Relaxed structures: MgLaY

In MgLaY, every La atom was replaced by Sc or Lu. Each began in the structure of MgLaY, and the atoms and the lattice relaxed within its symmetry.

MgLaY (I4mm), relaxed in BEEF-vdW (VASP):
{"group": "I4mm", "cell": {"a": 3.831, "c": 12.88}, "sites": [["La", "2a", 0, 0, 0.9994], ["Mg", "2a", 0, 0, 0.3329], ["Y", "2a", 0, 0, 0.6901]]}

MgScY (I4mm), relaxed in PBEsol (our DFT code):
{"group": "I4mm", "cell": {"a": 3.488, "c": 12.611}, "sites": [["Mg", "2a", 0, 0, 0.349], ["Sc", "2a", 0, 0, 0.9989], ["Y", "2a", 0, 0, 0.6745]]}

MgScY (I4mm), relaxed in BEEF-vdW (VASP):
{"group": "I4mm", "cell": {"a": 3.584, "c": 12.333}, "sites": [["Mg", "2a", 0, 0, 0.3497], ["Sc", "2a", 0, 0, 0.9961], ["Y", "2a", 0, 0, 0.6766]]}

MgScY (I4mm), relaxed in HSE06 (our DFT code):
{"group": "I4mm", "cell": {"a": 3.618, "c": 12.263}, "sites": [["Mg", "2a", 0, 0, 0.3505], ["Sc", "2a", 0, 0, 0.9914], ["Y", "2a", 0, 0, 0.6804]]}

MgLuY (I4mm), relaxed in PBEsol (our DFT code):
{"group": "I4mm", "cell": {"a": 3.544, "c": 12.898}, "sites": [["Lu", "2a", 0, 0, 0.0003], ["Mg", "2a", 0, 0, 0.3436], ["Y", "2a", 0, 0, 0.6784]]}

MgLuY (I4mm), relaxed in BEEF-vdW (VASP):
{"group": "I4mm", "cell": {"a": 3.64, "c": 12.764}, "sites": [["Lu", "2a", 0, 0, 0.9978], ["Mg", "2a", 0, 0, 0.3429], ["Y", "2a", 0, 0, 0.6816]]}

MgLuY (I4mm), relaxed in HSE06 (our DFT code):
{"group": "I4mm", "cell": {"a": 3.698, "c": 12.62}, "sites": [["Lu", "2a", 0, 0, 0.9917], ["Mg", "2a", 0, 0, 0.343], ["Y", "2a", 0, 0, 0.6876]]}

MgLuY (I4mm), held on the lattice of MgLaY, relaxed in r2SCAN (our DFT code):
{"group": "I4mm", "cell": {"a": 3.85, "c": 12.856}, "sites": [["Lu", "2a", 0, 0, 0.995], ["Mg", "2a", 0, 0, 0.3443], ["Y", "2a", 0, 0, 0.683]]}

MgLuY (I4mm), held on the lattice of MgLaY, relaxed in PBEsol (our DFT code):
{"group": "I4mm", "cell": {"a": 3.741, "c": 12.854}, "sites": [["Lu", "2a", 0, 0, 0.9988], ["Mg", "2a", 0, 0, 0.3437], ["Y", "2a", 0, 0, 0.6798]]}

MgLuY (I4mm), held on the lattice of MgLaY, relaxed in BEEF-vdW (VASP):
{"group": "I4mm", "cell": {"a": 3.832, "c": 12.872}, "sites": [["Lu", "2a", 0, 0, 0.9974], ["Mg", "2a", 0, 0, 0.3429], ["Y", "2a", 0, 0, 0.682]]}

MgLuY (I4mm), held on the lattice of MgLaY, relaxed in HSE06 (our DFT code):
{"group": "I4mm", "cell": {"a": 3.859, "c": 12.912}, "sites": [["Lu", "2a", 0, 0, 0.9921], ["Mg", "2a", 0, 0, 0.343], ["Y", "2a", 0, 0, 0.6872]]}
